Relaxed structures: NiFe

Films of NiFe with (101) faces were cut to different thicknesses. Each has the bulk's composition, and bare surfaces. Indices refer to the conventional cell of the ordered crystal (P4/mmm). On the cubic axes of the simpler crystal in which Fe and Ni aren't told apart, (101) is of the type {111}. The in-plane lattice was held at the bulk's, and all atoms relaxed.

The (101) surface of NiFe (P4/mmm), 6.2 Å film, spin-polarized, relaxed in PBE (VASP):
6
Lattice="4.3742 0 0 0 2.5103 0 0 0 17.1145" pbc="T T F"
Ni 2.958 0 6.54
Fe 0.771 1.255 6.536
Ni 1.485 0 8.557
Fe 3.672 1.255 8.557
Ni 0.011 0 10.575
Fe 2.199 1.255 10.578

The (101) surface of NiFe (P4/mmm), 10.3 Å film, spin-polarized, relaxed in PBE (VASP):
10
Lattice="4.3742 0 0 0 2.5103 0 0 0 21.229" pbc="T T F"
Ni 2.956 0 6.542
Fe 0.773 1.255 6.528
Ni 1.466 0 8.553
Fe 3.657 1.255 8.555
Ni 0.04 0 10.614
Fe 2.227 1.255 10.614
Ni 2.989 0 12.676
Fe 0.797 1.255 12.674
Ni 1.499 0 14.687
Fe 3.682 1.255 14.701
